Cubic Nb3Co8NiGa4 from first principles

The starting structure is that of Mn3Ni9Ga4 (Pm-3m), with the Ni on one of its sites replaced by Co, and Mn replaced by Nb.

Method
VASP relaxed the atoms and the lattice in PBE, with PBE PAW potentials (Co, Ni_pv, Ga_d, Nb_pv), a 520 eV cutoff, Gaussian smearing of 0.1 eV and 5×5×5 k-points along the computed cell's own vectors. The spins are collinear and spin–orbit coupling is left out, so no moment has an orbital part. An atom's moment is the part within a sphere round it, so the atoms' moments needn't add up to the cell's. In a test, such moments on V to Ni lay typically 0.2 to 0.4 μB from measured ordered moments. In a test, a search of spin orders like the one below ended with antiparallel spins for three in four known antiferromagnets, and with parallel ones for seven in eight ferromagnets.

Computing times, on virtual CPUs of a shared Intel Xeon server
Method | k-points | Work | Runs | Total CPU time
PBE (VASP) | 5×5×5 | 1 cell of 16 atoms, relaxed | 4 | 69 min
A total includes any relaxation, mostly from another method's geometry, and further runs for band edges, spin states, other properties or references, whose cells and meshes can differ.

The PBE formation energy is against the pure elements, each relaxed by the same method, and has no fitted corrections. In a test on known compounds, such values lay typically 0.05 eV per atom from measured enthalpies, and over 0.18 in one case of ten. It doesn't show whether the crystal is stable against other compounds.

Results
Property | Method and value
Net spin moment of the 16-atom cell | PBE gives 7.70 μB
Formation energy | PBE gives −0.244 eV/atom
Volume | PBE gives 12.84 Å³ per atom

In PBE the state given has parallel spins, and no gap or one of under 0.1 eV. Its spins started with sizes of 2.5 μB on Co and 1.5 μB on Ni. The crystal was first relaxed from a start with parallel spins, and two other patterns of signs were then tried at that geometry. The first state is the one given. The nearest other had antiparallel spins that don't cancel, with a net moment of 4.19 μB for this cell, and lay 11 meV per atom of Co or Ni above it. An order that wasn't tried may lie lower. The relaxation kept the symmetry of the atoms and their starting spins. Any distortions of under 0.02 Å were then averaged out.

Structure
The crystal is cubic, Pm-3m (No. 221), with a = 5.901 Å. These and the sites are of the conventional cell, and the computed one has 16 atoms.

Element | Site | Position | Spin moment in PBE (μB)
Co | 8g | 0.2553, 0.2553, 0.2553 | 0.94
Ni | 1b | 1/2, 1/2, 1/2 | 0.50
Ga | 1a | 0, 0, 0 | −0.01
Ga | 3c | 0, 1/2, 1/2 | −0.01
Nb | 3d | 0, 0, 1/2 | −0.05